Relaxed structures: NiSi

The amount of Al in NiSi was varied, by putting it in place of one Si atom in cells of 32, 16 and 8 atoms. In each cell the atoms and the lattice relaxed.

Al substituting for Si in NiSi (Pmmn), 6.25% Al, relaxed in r2SCAN (VASP):
{"group": "Fmm2", "cell": {"a": 11.677, "b": 13.24, "c": 9.386}, "sites": [["Al", "4a", 0, 0, 0.078], ["Ni", "4a", 0, 0, 0.3327], ["Ni", "4a", 0, 0, 0.8227], ["Ni", "8b", 0.25, 0.25, 0.3306], ["Ni", "8c", 0, 0.2489, 0.3283], ["Ni", "8d", 0.249, 0, 0.3281], ["Ni", "16e", 0.1261, 0.1255, 0.6707], ["Ni", "16e", 0.1281, 0.1278, 0.1729], ["Si", "4a", 0, 0, 0.5783], ["Si", "8b", 0.25, 0.25, 0.0781], ["Si", "8c", 0, 0.2486, 0.0788], ["Si", "8d", 0.2472, 0, 0.0785], ["Si", "16e", 0.1237, 0.1247, 0.9204], ["Si", "16e", 0.1253, 0.1247, 0.4219]]}

Al substituting for Si in NiSi (Pmmn), 12.5% Al, relaxed in r2SCAN (VASP):
16
Lattice="-5.8764 0 0 2.9382 3.286 4.7194 -2.9382 3.286 -4.7194" pbc="T T T"
Si -5.876 3.286 -3.975
Al -2.938 3.286 -3.974
Ni -5.876 3.286 -1.625
Ni -2.938 3.286 -1.577
Si -4.419 1.636 -0.75
Si -1.457 1.636 -0.75
Si -4.419 4.936 -0.75
Si -1.457 4.936 -0.75
Si -2.938 3.286 0.728
Si 0 3.286 0.749
Ni -4.368 1.677 1.624
Ni -1.508 1.677 1.624
Ni -4.368 4.895 1.624
Ni -1.508 4.895 1.624
Ni -2.938 3.286 3.08
Ni 0 3.286 3.097

Al substituting for Si in NiSi (Pmmn), 25% Al, relaxed in r2SCAN (VASP):
8
Lattice="-2.8983 3.3226 0 -2.8983 -3.3226 0 2.8983 0 4.7628" pbc="T T T"
Al 0 0 0.728
Si -2.898 0 0.758
Ni -1.449 -1.661 1.652
Ni -1.449 1.661 1.652
Ni -2.898 0 3.089
Ni 0 0 3.172
Si -1.449 -1.661 4
Si -1.449 1.661 4

Al substituting for Si in NiSi (Pmmn), 25% Al, relaxed in LDA (GPAW):
8
Lattice="-2.9105 3.2663 0 -2.9105 -3.2663 0 2.9105 0 4.7207" pbc="T T T"
Al 0 0 0.732
Si -2.91 0 0.761
Ni -1.455 -1.633 1.637
Ni -1.455 1.633 1.637
Ni -2.91 0 3.064
Ni 0 0 3.142
Si -1.455 -1.633 3.955
Si -1.455 1.633 3.955
